Orthorhombic Pb7CdTe8 from first principles

This crystal was modelled from Pb7HgTe8 (Pmmm; itself made from PbTe by substitution) by replacing Hg by Cd.

Our DFT code relaxed the cell in HSE06, with our DFT code's soft PAW datasets, plane waves to 420 eV, Gaussian smearing of 0.02 eV. A copy was also relaxed with r2SCAN (our DFT code) and the machine-learned potential PET-OMAD-S.

Computing times, on virtual CPUs of a shared AMD EPYC server
Method | k-points | One run
HSE06 (our DFT code) | 6×4×2 | 2 min on 8 CPUs
HSE06 (VASP) | 4×3×1 | not given
r2SCAN (our DFT code) | 6×4×2 | 1.7 min on 2 CPUs
r2SCAN+rVV10 (our DFT code) | 6×4×2 | 96 s on 2 CPUs
TASK (GPAW) | 6×4×2 | not given
PET-OMAD-S | n/a | under 1 s on 1 CPU
One run is the wall time to compute the 16-atom cell from scratch, at fixed geometry with those k-points, plus any analysis of its bands, orbitals and charges, which differs between methods. Semilocal runs correct the energies, forces and stresses of HSE06 (VASP) for a coarse k-mesh, and a single run's time leaves them out.

Spin-orbit coupling is left out of the properties listed below, though the crystal holds Pb and Te.

Orthorhombic, Pmmm (No. 47), with a = 4.558 Å, b = 6.501 Å, c = 18.241 Å
Te 1a (0, 0, 0), 2t (1/2, 1/2, 0.1283), 2q (0, 0, 0.2513), 2t (1/2, 1/2, 0.3872), 1c (0, 0, 1/2)
Cd 1g (0, 1/2, 1/2)
Pb 1e (0, 1/2, 0), 2s (1/2, 0, 0.1265), 2r (0, 1/2, 0.2551), 2s (1/2, 0, 0.3782)

Cd has 6 Te at 3.07 to 3.25 Å.

Property | HSE06 | r2SCAN | PET-OMAD-S
Band gap (eV) | 0.86 | 0.69 | n/a
Formation energy (eV/atom) | −0.452 | −0.489 | −0.353
Volume per atom (Å³) | 33.78 | 34.04 | 32.62
Bulk modulus (GPa) | n/a | n/a | 42
Harmonic-mean electron mass (m_e) | n/a | 0.211 | n/a
Shear modulus (GPa) | n/a | n/a | 19

In HSE06 the gap is indirect; the conduction edge is mainly Pb p and Cd s. PBEsol in our DFT code disagrees on the band gap, giving 0.38 eV. The tight-binding model GFN1-xTB disagrees on the volume per atom, giving 30.18 Å³.

At 0 K, PBEsol in our DFT code finds it unstable, with imaginary vibration at the zone centre (down to 38i cm⁻¹).